Computed properties of NiPb3P4 (I-42m)

The starting structure is that of NiSi3P4 (I-42m), with Si replaced by Pb.

Method
The DFT code relaxed the cell in PBE, with the DFT code's soft PAW datasets, plane waves to 420 eV, Gaussian smearing of 0.1 eV. A copy was also relaxed with the machine-learned potential MACE-MPA-0.

Computing times, on virtual CPUs of a shared Intel Xeon (Granite Rapids) server
Method | k-points | One run
PBE | 8×8×8 | 77 s on 2 CPUs
r2SCAN | 8×8×8 | 3.3 min on 1 CPU
MACE-MPA-0 | n/a | under 1 s on 1 CPU
One run is the wall time to compute the 8-atom cell from scratch, at fixed geometry with those k-points, plus any analysis of its bands, orbitals and charges, which differs between methods.

The density of states is a broadened average over interpolated bands, and can be 20% or more from the value at the Fermi level itself. The properties listed below are for a state with no moment on Ni. The formation energy's elemental references include orthorhombic P.

Structure
The crystal is tetragonal (I-42m). Its primitive cell in POSCAR format:
NiPb3P4
1.0
-2.9628 2.9628 5.9548
2.9628 -2.9628 5.9548
2.9628 2.9628 -5.9548
P Ni Pb
4 1 3
Direct
0.681 0.681 0.5778
0.1032 0.1032 0.4222
0.8968 0.319 0
0.319 0.8968 0
0 0 0
0.25 0.75 0.5
0.5 0.5 0
0.75 0.25 0.5

Stability
At 0 K, PBE finds no imaginary vibration at the zone centre. In PBE it is unstable against its elements.

Properties
Property | PBE | MACE-MPA-0
Formation energy (eV/atom) | 0.082 | 0.115
Volume per atom (Å³) | 26.14 | 26.09
Bulk modulus (GPa) | 53 | 51
Density of states at E_F (states/eV per atom) | 0.29 | n/a
Shear modulus (GPa) | 20 | 6
Highest phonon at Γ (cm⁻¹) | 326 | 302

It has no band gap in PBE, and the states at the Fermi level are mainly P p and Ni d.